Computed properties of HfZrB4 (P6/mmm)

The starting structure is a calculated one from the Open Quantum Materials Database.

Method
Structure relaxed by r2SCAN in our DFT code. Relaxed separately: the hybrid HSE06 (our DFT code).

Computing times, on virtual CPUs of a shared AMD EPYC server
Method | k-points | One run
r2SCAN (our DFT code) | 13×13×5 | 26 s on 1 CPU
mBEEF (VASP) | 13×13×5 | not given
revTPSS (VASP) | 13×13×5 | not given
HSE06 (our DFT code) | 11×11×4 | 36 s on 2 CPUs
RPA@r2SCAN (VASP) | n/a | not given
One run is the wall time to compute the 6-atom cell from scratch, at fixed geometry with those k-points, plus any analysis of its bands, orbitals and charges, which differs between methods. The RPA's time for a cell covers about twenty starts of its program, on the primitive cell and several k-meshes, which count as one run.

The plasma energy is the unscreened one, from the bands' slopes on the Fermi surface, which was sampled on a fine grid of its own, and not on the k-mesh. It is not the plasmon's energy, which is shifted by transitions between bands. Among metals that have been measured, Drude fits to optical data mostly come within 10% of such values for simple and noble metals. They are up to about 40% lower for transition metals and their compounds, and lower still for strongly correlated ones. The mean over directions is a root mean square. Spin-orbit coupling can matter with Hf: in tests on metals with 5d elements, it lowered the plasma energy by 5% typically and 17% at most. The resistivity is only the part that phonons cause in a perfect, ordered crystal, by the Boltzmann equation with harmonic phonons and no thermal expansion. ABINIT's is scaled to our DFT code's PBEsol plasma energy. In tests, half of 74 compounds measured 1.1 to 2 times r2SCAN's value, or 1.2 to 2.1 times PBEsol's, in part from their defects. A quarter measured more, carbides often several times as much, and a few about a third less than was computed. Spin-orbit coupling is left out, and can matter with Hf: in tests with Ta, W, Re, Ir and Pt, leaving it out put the resistivity 4 to 36% low. The mean over directions is the inverse of the mean conductivity, and is near a polycrystal's value. HSE06 tends to make a metal's bands too wide and its moments too large, so a GGA is often nearer to measurement.

Structure
The crystal is hexagonal (P6/mmm). Its primitive cell in POSCAR format:
HfZrB4
1.0
3.1509 0 0
-1.5755 2.7288 0
0 0 7.0355
B Zr Hf
4 1 1
Direct
0.3333 0.6667 0.246
0.6667 0.3333 0.754
0.6667 0.3333 0.246
0.3333 0.6667 0.754
0 0 0.5
0 0 0

Properties
Property | Method and value
Formation energy (eV/atom) | r2SCAN gives −1.070, HSE06 gives −1.103
Volume per atom (Å³) | r2SCAN gives 10.08, HSE06 gives 10.01
Resistivity from phonons at 300 K (mean over directions), in μΩ cm | r2SCAN gives 5.22
Drude plasma energy (mean over directions), in eV | r2SCAN gives 4.61

It has no band gap in r2SCAN, and the states at the Fermi level are mainly Zr d, Hf d and B p. It has none in HSE06 either.

Stability
At 0 K, r2SCAN finds no imaginary vibration in a supercell of 300 atoms. The RPA's numerical error is about 5 meV per atom in a crystal with a clear gap and 15 in one without, or at times three times that, so it doesn't resolve smaller differences. In RPA@r2SCAN (VASP), at the r2SCAN geometry, this crystal's formation energy from the elements is −1.045 eV/atom.